Relaxed structures: HgZn2SSe2

One point defect at a time was put into HgZn2SSe2: S vacancy; Zn-on-Hg antisite. The perfect cell has 36 atoms. Its lattice was held, and the atoms relaxed.

HgZn2SSe2 (Cm), relaxed in r2SCAN+D3(BJ):
{"group": "Cm", "cell": {"a": 13.384, "b": 4.0, "c": 5.739, "beta": 115.04}, "sites": [["Hg", "2a", 0.3388, 0, 0.3535], ["S", "2a", 0.0111, 0.5, 0.7785], ["Se", "2a", 0.1544, 0, 0.4181], ["Se", "2a", 0.3337, 0.5, 0.0464], ["Zn", "2a", 0.0034, 0, 0.9874], ["Zn", "2a", 0.1585, 0.5, 0.666]]}

A neutral S vacancy in HgZn2SSe2 (Cm), 36-atom cell, relaxed in HSE06:
35
Lattice="6.7794 -6.0771 -0.016 -6.7794 -6.0771 0.016 4.9551 0 -10.4467" pbc="T T T"
Se 2.642 -8.162 -9.882
Se 9.416 -6.077 -9.911
Se 2.642 -3.992 -9.882
Zn 1.903 -6.077 -8.907
Zn 8.631 -8.065 -8.625
Zn 8.631 -4.089 -8.625
Se 6.223 -7.828 -8.368
Se -0.462 -6.077 -8.399
Se 6.223 -4.326 -8.368
Hg 5.623 -9.954 -7.072
Hg 5.623 -2.2 -7.072
Hg 3.887 -6.077 -6.743
S 3.05 -10.198 -6.555
S 3.05 -1.956 -6.555
Zn 9.207 -6.077 -5.348
Zn 2.463 -8.542 -5.094
Zn 2.463 -3.613 -5.094
Se 6.821 -6.077 -4.842
Se 0.134 -8.111 -4.685
Se 0.134 -4.043 -4.685
Zn -0.41 -10.22 -3.439
Zn -0.47 -6.077 -3.398
Zn -0.41 -1.934 -3.439
Se 3.871 -8.076 -3.208
Se -2.945 -6.077 -3.249
Se 3.871 -4.078 -3.208
Hg -3.701 -8.088 -1.698
Hg 2.987 -6.077 -1.665
Hg -3.701 -4.066 -1.698
S 0.548 -10.133 -1.279
S 0.49 -6.077 -1.271
S 0.548 -2.021 -1.279
Zn -6.702 -6.077 -0.081
Zn 0.128 -8.131 -0.043
Zn 0.128 -4.023 -0.043

A neutral S vacancy in HgZn2SSe2 (Cm), 36-atom cell, relaxed in PBEsol:
35
Lattice="6.7083 -6.0008 -0.0213 -6.7083 -6.0008 0.0213 4.9116 0 -10.3513" pbc="T T T"
Se 2.625 -8.07 -9.773
Se 9.332 -6.001 -9.812
Se 2.625 -3.932 -9.773
Zn 1.93 -6.001 -8.775
Zn 8.53 -7.958 -8.542
Zn 8.53 -4.043 -8.542
Se 6.142 -7.676 -8.271
Se -0.433 -6.001 -8.326
Se 6.142 -4.326 -8.271
Hg 5.556 -9.828 -7.011
Hg 5.556 -2.174 -7.011
Hg 3.812 -6.001 -6.63
S 3.012 -10.068 -6.499
S 3.012 -1.933 -6.499
Zn 9.1 -6.001 -5.313
Zn 2.474 -8.37 -5.09
Zn 2.474 -3.631 -5.09
Se 6.723 -6.001 -4.844
Se 0.154 -8.003 -4.643
Se 0.154 -3.999 -4.643
Zn -0.378 -10.09 -3.414
Zn -0.46 -6.001 -3.37
Zn -0.378 -1.912 -3.414
Se 3.859 -7.969 -3.194
Se -2.913 -6.001 -3.241
Se 3.859 -4.033 -3.194
Hg -3.665 -7.988 -1.68
Hg -3.665 -4.014 -1.68
Hg 2.946 -6.001 -1.649
S 0.534 -10.003 -1.264
S 0.463 -6.001 -1.253
S 0.534 -1.999 -1.264
Zn -6.623 -6.001 -0.075
Zn 0.126 -8.028 -0.035
Zn 0.126 -3.973 -0.035

A neutral S vacancy in HgZn2SSe2 (Cm), 36-atom cell, relaxed in r2SCAN:
35
Lattice="6.7591 -6.0354 -0.0228 -6.7591 -6.0354 0.0228 4.951 0 -10.4216" pbc="T T T"
Se 9.416 -6.035 -9.876
Se 2.658 -8.11 -9.841
Se 2.658 -3.961 -9.841
Zn 1.905 -6.035 -8.894
Zn 8.611 -8.01 -8.606
Zn 8.611 -4.061 -8.606
Se 6.219 -7.748 -8.357
Se -0.442 -6.035 -8.387
Se 6.219 -4.323 -8.357
Hg 5.608 -9.869 -7.056
Hg 5.608 -2.202 -7.056
Hg 3.743 -6.035 -6.662
S 3.033 -10.126 -6.539
S 3.033 -1.945 -6.539
Zn 9.182 -6.035 -5.344
Zn 2.476 -8.46 -5.095
Zn 2.476 -3.611 -5.095
Se 6.81 -6.035 -4.847
Se 0.159 -8.051 -4.664
Se 0.159 -4.02 -4.664
Zn -0.389 -10.151 -3.436
Zn -0.461 -6.035 -3.391
Zn -0.389 -1.92 -3.436
Se -2.92 -6.035 -3.26
Se 3.886 -8.014 -3.223
Se 3.886 -4.057 -3.223
Hg -3.692 -8.035 -1.689
Hg -3.692 -4.036 -1.689
Hg 2.973 -6.035 -1.647
S 0.533 -10.062 -1.276
S 0.469 -6.035 -1.267
S 0.533 -2.009 -1.276
Zn -6.676 -6.035 -0.075
Zn 0.133 -8.075 -0.042
Zn 0.133 -3.996 -0.042

A neutral S vacancy in HgZn2SSe2 (Cm), 36-atom cell, relaxed in r2SCAN+D3(BJ):
35
Lattice="6.7241 -5.9993 -0.0234 -6.7241 -5.9993 0.0234 4.9264 0 -10.3676" pbc="T T T"
Se 2.643 -8.063 -9.783
Se 9.37 -5.999 -9.824
Se 2.643 -3.935 -9.783
Zn 1.922 -5.999 -8.802
Zn 8.559 -7.958 -8.56
Zn 8.559 -4.04 -8.56
Se 6.176 -7.691 -8.304
Se -0.429 -5.999 -8.341
Se 6.176 -4.308 -8.304
Hg 5.571 -9.817 -7.017
Hg 5.571 -2.182 -7.017
Hg 3.774 -5.999 -6.617
S 3.015 -10.061 -6.506
S 3.015 -1.938 -6.506
Zn 9.124 -5.999 -5.324
Zn 2.477 -8.372 -5.089
Zn 2.477 -3.626 -5.089
Se 6.755 -5.999 -4.849
Se 0.163 -7.997 -4.645
Se 0.163 -4.002 -4.645
Zn -0.384 -10.089 -3.426
Zn -0.466 -5.999 -3.377
Zn -0.384 -1.91 -3.426
Se -2.915 -5.999 -3.25
Se 3.871 -7.964 -3.206
Se 3.871 -4.035 -3.206
Hg -3.671 -7.986 -1.675
Hg -3.671 -4.013 -1.675
Hg 2.949 -5.999 -1.635
S 0.529 -10.001 -1.272
S 0.456 -5.999 -1.259
S 0.529 -1.997 -1.272
Zn -6.636 -5.999 -0.074
Zn 0.128 -8.028 -0.039
Zn 0.128 -3.97 -0.039

A neutral Zn-on-Hg antisite in HgZn2SSe2 (Cm), 36-atom cell, relaxed in HSE06:
36
Lattice="6.7794 -6.0771 -0.016 -6.7794 -6.0771 0.016 4.9551 0 -10.4467" pbc="T T T"
Se 2.546 -8.122 -9.87
Se 9.349 -6.077 -9.893
Se 2.546 -4.032 -9.87
Zn 1.895 -10.148 -8.595
Zn 1.979 -6.077 -8.601
Zn 1.895 -2.006 -8.595
Se 6.201 -7.99 -8.368
Se -0.498 -6.077 -8.42
Se 6.201 -4.164 -8.368
Zn 5.478 -6.077 -6.963
Hg 5.488 -10.11 -6.94
Hg 5.488 -2.044 -6.94
S 2.956 -10.128 -6.498
S 3.122 -6.077 -6.53
S 2.956 -2.026 -6.498
Zn 9.216 -6.077 -5.351
Zn 2.524 -8.083 -5.335
Zn 2.524 -4.071 -5.335
Se 6.794 -6.077 -4.812
Se 0.131 -8.092 -4.67
Se 0.131 -4.063 -4.67
Zn -0.523 -10.14 -3.428
Zn -0.543 -6.077 -3.399
Zn -0.523 -2.014 -3.428
Se 3.793 -8.103 -3.224
Se -3.018 -6.077 -3.229
Se 3.793 -4.052 -3.224
Hg 2.997 -10.131 -1.714
Hg 2.99 -6.077 -1.708
Hg 2.997 -2.023 -1.714
S 0.467 -10.126 -1.275
S 0.457 -6.077 -1.263
S 0.467 -2.028 -1.275
Zn -0.014 -8.102 -0.065
Zn 6.786 -6.077 -0.103
Zn -0.014 -4.052 -0.065

A neutral Zn-on-Hg antisite in HgZn2SSe2 (Cm), 36-atom cell, relaxed in PBEsol:
36
Lattice="6.7083 -6.0008 -0.0213 -6.7083 -6.0008 0.0213 4.9116 0 -10.3513" pbc="T T T"
Se 2.533 -8.022 -9.77
Se 9.266 -6.001 -9.798
Se 2.533 -3.979 -9.77
Zn 1.881 -10.022 -8.512
Zn 1.972 -6.001 -8.516
Zn 1.881 -1.98 -8.512
Se -0.475 -6.001 -8.351
Se 6.145 -7.884 -8.301
Se 6.145 -4.117 -8.301
Hg 5.427 -9.985 -6.871
Zn 5.424 -6.001 -6.901
Hg 5.427 -2.016 -6.871
S 3.1 -6.001 -6.471
S 2.917 -10.001 -6.436
S 2.917 -2.001 -6.436
Zn 2.509 -7.978 -5.294
Zn 9.121 -6.001 -5.313
Zn 2.509 -4.024 -5.294
Se 6.726 -6.001 -4.775
Se 0.146 -7.988 -4.618
Se 0.146 -4.014 -4.618
Zn -0.508 -10.013 -3.395
Zn -0.532 -6.001 -3.363
Zn -0.508 -1.989 -3.395
Se 3.766 -8.002 -3.209
Se -2.977 -6.001 -3.212
Se 3.766 -4 -3.209
Hg 2.956 -10.004 -1.696
Hg 2.949 -6.001 -1.69
Hg 2.956 -1.997 -1.696
S 0.449 -9.999 -1.261
S 0.449 -2.003 -1.261
S 0.439 -6.001 -1.247
Zn -0.014 -8.002 -0.067
Zn 6.717 -6.001 -0.111
Zn -0.014 -4 -0.067

A neutral Zn-on-Hg antisite in HgZn2SSe2 (Cm), 36-atom cell, relaxed in r2SCAN:
36
Lattice="6.7591 -6.0354 -0.0228 -6.7591 -6.0354 0.0228 4.951 0 -10.4216" pbc="T T T"
Se 9.342 -6.035 -9.86
Se 2.557 -8.069 -9.831
Se 2.557 -4.002 -9.831
Zn 1.893 -10.08 -8.57
Zn 1.989 -6.035 -8.575
Zn 1.893 -1.991 -8.57
Se 6.194 -7.931 -8.36
Se -0.472 -6.035 -8.413
Se 6.194 -4.14 -8.36
Zn 5.471 -6.035 -6.954
Hg 5.47 -10.047 -6.912
Hg 5.47 -2.024 -6.912
S 2.933 -10.059 -6.481
S 3.128 -6.035 -6.518
S 2.933 -2.012 -6.481
Zn 2.529 -8.023 -5.328
Zn 9.187 -6.035 -5.348
Zn 2.529 -4.048 -5.328
Se 6.78 -6.035 -4.81
Se 0.155 -8.033 -4.644
Se 0.155 -4.038 -4.644
Zn -0.513 -10.071 -3.421
Zn -0.537 -6.035 -3.386
Zn -0.513 -1.999 -3.421
Se 3.799 -8.048 -3.237
Se -2.997 -6.035 -3.24
Se 3.799 -4.023 -3.237
Hg 2.982 -10.063 -1.705
Hg 2.973 -6.035 -1.699
Hg 2.982 -2.008 -1.705
S 0.447 -10.057 -1.271
S 0.435 -6.035 -1.255
S 0.447 -2.014 -1.271
Zn -0.017 -8.049 -0.064
Zn 6.765 -6.035 -0.111
Zn -0.017 -4.022 -0.064

A neutral Zn-on-Hg antisite in HgZn2SSe2 (Cm), 36-atom cell, relaxed in r2SCAN+D3(BJ):
36
Lattice="6.7241 -5.9993 -0.0234 -6.7241 -5.9993 0.0234 4.9264 0 -10.3676" pbc="T T T"
Se 2.547 -8.021 -9.78
Se 9.296 -5.999 -9.809
Se 2.547 -3.978 -9.78
Zn 1.882 -10.019 -8.527
Zn 1.98 -5.999 -8.529
Zn 1.882 -1.98 -8.527
Se -0.467 -5.999 -8.37
Se 6.163 -7.886 -8.317
Se 6.163 -4.113 -8.317
Hg 5.438 -9.989 -6.872
Zn 5.444 -5.999 -6.919
Hg 5.438 -2.01 -6.872
S 3.115 -5.999 -6.485
S 2.916 -9.998 -6.447
S 2.916 -2 -6.447
Zn 2.519 -7.973 -5.302
Zn 9.139 -5.999 -5.322
Zn 2.519 -4.026 -5.302
Se 6.745 -5.999 -4.788
Se 0.158 -7.984 -4.619
Se 0.158 -4.014 -4.619
Zn -0.509 -10.012 -3.405
Zn -0.535 -5.999 -3.368
Zn -0.509 -1.987 -3.405
Se 3.782 -8 -3.221
Se -2.981 -5.999 -3.225
Se 3.782 -3.999 -3.221
Hg 2.963 -10.003 -1.694
Hg 2.953 -5.999 -1.687
Hg 2.963 -1.996 -1.694
S 0.443 -9.997 -1.265
S 0.443 -2.001 -1.265
S 0.431 -5.999 -1.247
Zn -0.015 -8.002 -0.065
Zn 6.731 -5.999 -0.111
Zn -0.015 -3.997 -0.065
